NaKTa2S4 (P-3m1)

NaKTa2S4 was built from NaLiTa2S4 (P-3m1) by replacing Li by K.

Method
r2SCAN: meta-GGA DFT (VASP), gave the structure
HSE06: hybrid DFT (VASP), at the r2SCAN geometry

Computing times, on virtual CPUs of a shared Intel Xeon server
Method | k-points | One run
r2SCAN (VASP) | 11×11×3 | 3.5 min on 1 CPU
TASK (VASP) | 11×11×3 | 4.3 min on 1 CPU
HSE06 (VASP) | 10×10×4 | 17 min on 16 CPUs
One run is the wall time to compute the 8-atom cell from scratch, at fixed geometry with those k-points, plus any analysis of its bands, orbitals and charges, which differs between methods. HSE06 (VASP) takes its exact exchange from every second k-point along each axis.

The formation energy's elemental references include the S8 molecule. For the thermal conductivity, force constants were fitted to randomly displaced supercells, with k-meshes of their own, for the phonons' Boltzmann equation with three-phonon, four-phonon and isotope scattering. The crystal is perfect, ordered and at its 0 K volume, and conduction and scattering by electrons are left out. With r2SCAN or PBEsol, half of about 90 measured crystals came within a fifth and nine in ten within a factor of 2, not counting the softest and most anharmonic, for which no value is given. Where no program gave Born charges under r2SCAN, PBEsol's were used, which in eleven tests changed a value by up to 4%. A random alloy can conduct several times less than an ordered one, and tens of times less if its masses differ widely. A learned potential lacks long-range dipole forces, and is typically 10 to 25% from DFT.

Properties
Method | Band gap (eV) | Formation energy (eV/atom) | Volume per atom (Å³) | Mean lattice thermal conductivity at 300 K (W/(m K))
r2SCAN | 0.89 | −1.350 | 18.76 | 16.6
HSE06 | 1.20 | n/a | n/a | n/a

In r2SCAN the gap is indirect; the valence edge is mainly Ta d; the conduction edge is mainly Ta d. The machine-learned potential PET-MAD-S 1.6 disagrees on the mean lattice thermal conductivity at 300 K, giving 12.3 W/(m K).

Stability
At 0 K, PBEsol in the program VASP finds no imaginary vibration at the zone centre.

Structure
The crystal is trigonal (P-3m1). Its primitive cell in extended XYZ format, in Å:
8
Lattice="3.414 0 0 -1.707 2.9566 0 0 0 14.8677" pbc="T T T"
K 0 0 7.434
Na 0 0 0
S 0 1.971 1.98
S 1.707 0.986 12.887
S 0 1.971 5.07
S 1.707 0.986 9.798
Ta 0 0 3.529
Ta 0 0 11.339